Relaxed structures: Hf3V3Al6C10

Biaxial strain was applied to Hf3V3Al6C10 in the (0001) plane. Positive strain is tensile. Indices refer to the conventional cell of the ordered crystal (P-3m1). The atoms and the rest of the lattice relaxed, so that the only stress is the imposed one.

Hf3V3Al6C10 (P-3m1), relaxed in PBEsol (Quantum ESPRESSO):
{"group": "P-3m1", "cell": {"a": 3.255, "c": 25.909}, "sites": [["Al", "2c", 0, 0, 0.2305], ["Al", "2d", "1/3", "2/3", 0.1553], ["Al", "2d", "1/3", "2/3", 0.3121], ["C", "2c", 0, 0, 0.1316], ["C", "2c", 0, 0, 0.3417], ["C", "2d", "1/3", "2/3", 0.0426], ["C", "2d", "1/3", "2/3", 0.2344], ["C", "2d", "1/3", "2/3", 0.4478], ["Hf", "1b", 0, 0, 0.5], ["Hf", "2d", "1/3", "2/3", 0.6007], ["V", "1a", 0, 0, 0], ["V", "2d", "1/3", "2/3", 0.9235]]}

Hf3V3Al6C10 (P-3m1), -0.75% biaxial strain in the (0001) plane, relaxed in PBEsol (Quantum ESPRESSO):
{"group": "P-3m1", "cell": {"a": 3.23, "c": 26.028}, "sites": [["Al", "2c", 0, 0, 0.2312], ["Al", "2d", "1/3", "2/3", 0.1558], ["Al", "2d", "1/3", "2/3", 0.3123], ["C", "2c", 0, 0, 0.1314], ["C", "2c", 0, 0, 0.3418], ["C", "2d", "1/3", "2/3", 0.0426], ["C", "2d", "1/3", "2/3", 0.2347], ["C", "2d", "1/3", "2/3", 0.4479], ["Hf", "1b", 0, 0, 0.5], ["Hf", "2d", "1/3", "2/3", 0.6005], ["V", "1a", 0, 0, 0], ["V", "2d", "1/3", "2/3", 0.9232]]}

Hf3V3Al6C10 (P-3m1), -1.5% biaxial strain in the (0001) plane, relaxed in PBEsol (Quantum ESPRESSO):
{"group": "P-3m1", "cell": {"a": 3.206, "c": 26.148}, "sites": [["Al", "2c", 0, 0, 0.2318], ["Al", "2d", "1/3", "2/3", 0.1563], ["Al", "2d", "1/3", "2/3", 0.3125], ["C", "2c", 0, 0, 0.1313], ["C", "2c", 0, 0, 0.3421], ["C", "2d", "1/3", "2/3", 0.0426], ["C", "2d", "1/3", "2/3", 0.2351], ["C", "2d", "1/3", "2/3", 0.4479], ["Hf", "1b", 0, 0, 0.5], ["Hf", "2d", "1/3", "2/3", 0.6004], ["V", "1a", 0, 0, 0], ["V", "2d", "1/3", "2/3", 0.9229]]}

Hf3V3Al6C10 (P-3m1), -2.25% biaxial strain in the (0001) plane, relaxed in PBEsol (Quantum ESPRESSO):
{"group": "P-3m1", "cell": {"a": 3.181, "c": 26.278}, "sites": [["Al", "2c", 0, 0, 0.2326], ["Al", "2d", "1/3", "2/3", 0.1568], ["Al", "2d", "1/3", "2/3", 0.3127], ["C", "2c", 0, 0, 0.131], ["C", "2c", 0, 0, 0.3422], ["C", "2d", "1/3", "2/3", 0.0426], ["C", "2d", "1/3", "2/3", 0.2354], ["C", "2d", "1/3", "2/3", 0.448], ["Hf", "1b", 0, 0, 0.5], ["Hf", "2d", "1/3", "2/3", 0.6003], ["V", "1a", 0, 0, 0], ["V", "2d", "1/3", "2/3", 0.9226]]}

Hf3V3Al6C10 (P-3m1), -2.25% biaxial strain in the (0001) plane, other dimensions held, relaxed in PBEsol (Quantum ESPRESSO):
{"group": "P-3m1", "cell": {"a": 3.181, "c": 25.91}, "sites": [["Al", "2c", 0, 0, 0.2319], ["Al", "2d", "1/3", "2/3", 0.1565], ["Al", "2d", "1/3", "2/3", 0.3121], ["C", "2c", 0, 0, 0.1312], ["C", "2c", 0, 0, 0.3414], ["C", "2d", "1/3", "2/3", 0.0426], ["C", "2d", "1/3", "2/3", 0.2348], ["C", "2d", "1/3", "2/3", 0.4478], ["Hf", "1b", 0, 0, 0.5], ["Hf", "2d", "1/3", "2/3", 0.6008], ["V", "1a", 0, 0, 0], ["V", "2d", "1/3", "2/3", 0.9225]]}
